Relaxed structures: Ti3CoZn2

Films of Ti3CoZn2 were cut with (110) or (101) faces. Each has the bulk's composition, and bare surfaces. Indices refer to the conventional cell of the ordered crystal (P4/mmm). The in-plane lattice was held at the bulk's, and all atoms relaxed.

The (110) surface of Ti3CoZn2 (P4/mmm), 8.5 Å film, spin-polarized, relaxed in r2SCAN (VASP):
24
Lattice="9.3331 0 0 0 4.3069 0 0 0 19.3939" pbc="T T F"
Zn 1.689 0 6.37
Zn 7.644 0 6.37
Ti 3.303 2.153 6.427
Ti 6.03 2.153 6.427
Ti 0 2.153 6.569
Co 4.667 0 6.664
Ti 0 0 8.549
Ti 3.217 0 8.565
Ti 6.116 0 8.565
Co 4.667 2.153 8.603
Zn 1.659 2.153 8.659
Zn 7.674 2.153 8.659
Zn 1.659 0 10.735
Zn 7.674 0 10.735
Co 4.667 0 10.791
Ti 0 2.153 10.845
Ti 3.217 2.153 10.829
Ti 6.116 2.153 10.829
Co 4.667 2.153 12.73
Ti 0 0 12.825
Ti 3.303 0 12.966
Ti 6.03 0 12.966
Zn 1.689 2.153 13.024
Zn 7.644 2.153 13.024

The (110) surface of Ti3CoZn2 (P4/mmm), 8.5 Å film, spin-polarized, relaxed in PBEsol (VASP):
24
Lattice="9.3278 0 0 0 4.2611 0 0 0 19.3939" pbc="T T F"
Zn 1.608 0 6.474
Zn 7.72 0 6.474
Ti 3.34 2.131 6.459
Ti 5.988 2.131 6.459
Ti 0 2.131 6.603
Co 4.664 0 6.741
Ti 3.238 0 8.601
Ti 6.09 0 8.601
Zn 1.68 2.131 8.612
Zn 7.648 2.131 8.612
Ti 0 0 8.683
Co 4.664 2.131 8.658
Co 4.664 0 10.736
Ti 0 2.131 10.711
Zn 1.68 0 10.782
Zn 7.648 0 10.782
Ti 3.238 2.131 10.793
Ti 6.09 2.131 10.793
Co 4.664 2.131 12.653
Ti 0 0 12.791
Ti 3.34 0 12.935
Ti 5.988 0 12.935
Zn 1.608 2.131 12.92
Zn 7.72 2.131 12.92

The (101) surface of Ti3CoZn2 (P4/mmm), 11.5 Å film, spin-polarized, relaxed in r2SCAN (VASP) (doubtful):
24
Lattice="9.8173 0 0 0 3.0454 0 0 0 23.6115" pbc="T T F"
Ti 4.551 0 6.316
Zn 1.854 1.523 6.282
Ti 9.187 0 7.36
Zn 6.659 1.523 7.698
Co 3.96 1.523 7.891
Ti 2.11 0 8.448
Ti 5.033 0 9.47
Zn 0.18 1.523 9.527
Ti 7.819 0 9.922
Co 2.923 1.523 10.402
Ti 1.178 0 11.468
Zn 6.216 1.523 11.567
Zn 8.787 1.523 12.045
Ti 4.008 0 12.143
Co 2.263 1.523 13.209
Ti 7.184 0 13.689
Ti 0.153 0 14.142
Zn 5.006 1.523 14.085
Ti 3.076 0 15.163
Co 1.226 1.523 15.721
Zn 8.344 1.523 15.914
Ti 5.816 0 16.252
Ti 0.635 0 17.296
Zn 3.331 1.523 17.33

The (101) surface of Ti3CoZn2 (P4/mmm), 11.5 Å film, spin-polarized, relaxed in PBEsol (VASP):
24
Lattice="9.8024 0 0 0 3.013 0 0 0 23.6115" pbc="T T F"
Zn 1.764 1.507 6.409
Ti 4.558 0 6.467
Ti 9.169 0 7.433
Zn 6.672 1.507 7.783
Co 3.942 1.507 7.963
Ti 2.092 0 8.56
Ti 4.994 0 9.525
Zn 0.116 1.507 9.554
Ti 7.78 0 9.978
Co 2.882 1.507 10.435
Ti 1.19 0 11.466
Zn 6.207 1.507 11.588
Zn 8.774 1.507 12.024
Ti 3.988 0 12.146
Co 2.296 1.507 13.176
Ti 7.2 0 13.634
Ti 0.184 0 14.087
Zn 5.062 1.507 14.057
Ti 3.086 0 15.052
Co 1.236 1.507 15.648
Zn 8.309 1.507 15.828
Ti 5.811 0 16.178
Ti 0.62 0 17.145
Zn 3.414 1.507 17.203
